ZrMoS5 (Pm)

This crystal was built from HfMoS5 (Pm; itself made from Ta2O5 by substitution) by replacing Hf by Zr.

VASP relaxed the cell in PBE, with PBE PAW potentials (S, Zr_sv, Mo_sv), a 450 eV cutoff, Gaussian smearing of 0.1 eV. A copy was also relaxed with the machine-learned potential PET-OMAD-S.

Computing times, on virtual CPUs of a shared server
Method | k-points | One run
PBE (VASP) | 8×8×5 | not given
MS2 (GPAW) | 8×8×5 | 5.8 min on 8 CPUs
PET-OMAD-S | n/a | under 1 s on 1 CPU
One run is the wall time to compute the 7-atom cell from scratch, at fixed geometry with those k-points, plus any analysis of its bands, orbitals and charges, which differs between methods.

A machine-learned potential finds that this structure, once disturbed, distorts and gains at least 86 meV per atom. The density of states is a broadened average over interpolated bands, and can be 20% or more from the value at the Fermi level itself. The formation energy's elemental references include the S8 molecule.

Formation energy (eV/atom): PBE gives −0.576, PET-OMAD-S gives −0.637
Volume per atom (Å³): PBE gives 24.36, PET-OMAD-S gives 22.00
Density of states at E_F (states/eV per atom): PBE gives 0.38

It has no band gap in PBE, and the states at the Fermi level are mainly S p and Mo d.

At 0 K, PET-OMAD-S finds it unstable, with imaginary vibration at the zone centre (down to 94i cm⁻¹).

The crystal is monoclinic (Pm). Its primitive cell in extended XYZ format, in Å:
7
Lattice="4.7736 0 0.4905 0 4.5568 0 -1.4131 0 7.6954" pbc="T T T"
S 2.453 2.278 6.404
S 0.474 2.278 2.483
S -0.112 0 6.732
S 3.425 0 1.088
S 2.183 0 4.073
Mo 2.359 0 6.251
Zr 0.98 0 1.621